Relaxed structures: MgSc4Zr

Films of MgSc4Zr were cut with (110) or (101) faces. Each has the bulk's composition, and bare surfaces. The in-plane lattice was held at the bulk's, and all atoms relaxed.

MgSc4Zr (P4/mmm), relaxed in PBEsol:
{"group": "P4/mmm", "cell": {"a": 3.193, "c": 13.556}, "sites": [["Mg", "1a", 0, 0, 0], ["Sc", "2g", 0, 0, 0.3377], ["Sc", "2h", 0.5, 0.5, 0.166], ["Zr", "1d", 0.5, 0.5, 0.5]]}

The (110) surface of MgSc4Zr (P4/mmm), 11.3 Å film, relaxed in r2SCAN:
30
Lattice="13.7629 0 0 0 4.5817 0 0 0 22.03" pbc="T T F"
Sc 2.272 0 6.53
Sc 11.491 0 6.53
Mg 0 2.291 6.482
Sc 4.672 2.291 6.546
Sc 9.091 2.291 6.546
Zr 6.881 0 6.756
Mg 0 0 8.716
Sc 4.592 0 8.698
Sc 9.171 0 8.698
Sc 2.269 2.291 8.669
Zr 6.881 2.291 8.744
Sc 11.493 2.291 8.669
Sc 2.23 0 11.015
Zr 6.881 0 11.015
Sc 11.533 0 11.015
Mg 0 2.291 11.015
Sc 4.621 2.291 11.015
Sc 9.142 2.291 11.015
Mg 0 0 13.314
Sc 4.592 0 13.332
Sc 9.171 0 13.332
Zr 6.881 2.291 13.286
Sc 2.269 2.291 13.361
Sc 11.493 2.291 13.361
Zr 6.881 0 15.274
Sc 2.272 0 15.5
Sc 11.491 0 15.5
Mg 0 2.291 15.548
Sc 4.672 2.291 15.484
Sc 9.091 2.291 15.484

The (110) surface of MgSc4Zr (P4/mmm), 11.3 Å film, relaxed in PBEsol:
30
Lattice="13.556 0 0 0 4.5149 0 0 0 22.03" pbc="T T F"
Mg 0 2.257 6.516
Sc 2.271 0 6.568
Sc 11.285 0 6.568
Sc 4.626 2.257 6.603
Sc 8.93 2.257 6.603
Zr 6.778 0 6.83
Mg 0 0 8.733
Sc 4.526 0 8.743
Sc 9.03 0 8.743
Sc 2.266 2.257 8.697
Sc 11.29 2.257 8.697
Zr 6.778 2.257 8.798
Sc 2.214 0 11.015
Zr 6.778 0 11.015
Sc 11.342 0 11.015
Mg 0 2.257 11.015
Sc 4.545 2.257 11.015
Sc 9.011 2.257 11.015
Zr 6.778 2.257 13.232
Mg 0 0 13.297
Sc 4.526 0 13.287
Sc 9.03 0 13.287
Sc 2.266 2.257 13.333
Sc 11.29 2.257 13.333
Zr 6.778 0 15.2
Sc 4.626 2.257 15.427
Sc 8.93 2.257 15.427
Sc 2.271 0 15.462
Sc 11.285 0 15.462
Mg 0 2.257 15.514

The (101) surface of MgSc4Zr (P4/mmm), 12.4 Å film, relaxed in r2SCAN:
24
Lattice="14.1391 0 0 0 3.2398 0 0 0 24.4212" pbc="T T F"
Sc 8.74 0 6.587
Sc 2.317 1.62 6.563
Mg 13.514 0 7.129
Zr 6.269 1.62 7.607
Sc 10.897 1.62 8.468
Sc 3.729 0 8.755
Sc 1.005 1.62 9.386
Sc 8.163 0 9.536
Mg 12.642 0 10.568
Zr 5.611 1.62 10.675
Sc 2.952 0 11.706
Sc 10.168 1.62 11.745
Sc 7.472 0 12.715
Sc 0.256 1.62 12.676
Zr 4.813 1.62 13.746
Mg 11.921 0 13.853
Sc 2.261 0 14.885
Sc 9.419 1.62 15.036
Sc 6.695 0 15.667
Sc 13.666 1.62 15.953
Zr 4.155 1.62 16.814
Mg 11.049 0 17.292
Sc 1.684 0 17.834
Sc 8.107 1.62 17.858

The (101) surface of MgSc4Zr (P4/mmm), 12.4 Å film, relaxed in PBEsol:
24
Lattice="13.9268 0 0 0 3.1925 0 0 0 24.4212" pbc="T T F"
Sc 8.593 0 6.646
Sc 2.315 1.596 6.632
Mg 13.322 0 7.231
Zr 6.174 1.596 7.673
Sc 10.67 1.596 8.512
Sc 3.709 0 8.794
Sc 1.05 1.596 9.455
Sc 8.039 0 9.57
Mg 12.455 0 10.583
Zr 5.533 1.596 10.707
Sc 2.92 0 11.704
Sc 9.974 1.596 11.736
Sc 7.347 0 12.718
Sc 0.293 1.596 12.685
Zr 4.734 1.596 13.715
Mg 11.74 0 13.838
Sc 2.228 0 14.851
Sc 9.217 1.596 14.966
Sc 6.559 0 15.627
Sc 13.524 1.596 15.909
Zr 4.093 1.596 16.748
Mg 10.872 0 17.19
Sc 1.674 0 17.775
Sc 7.953 1.596 17.79
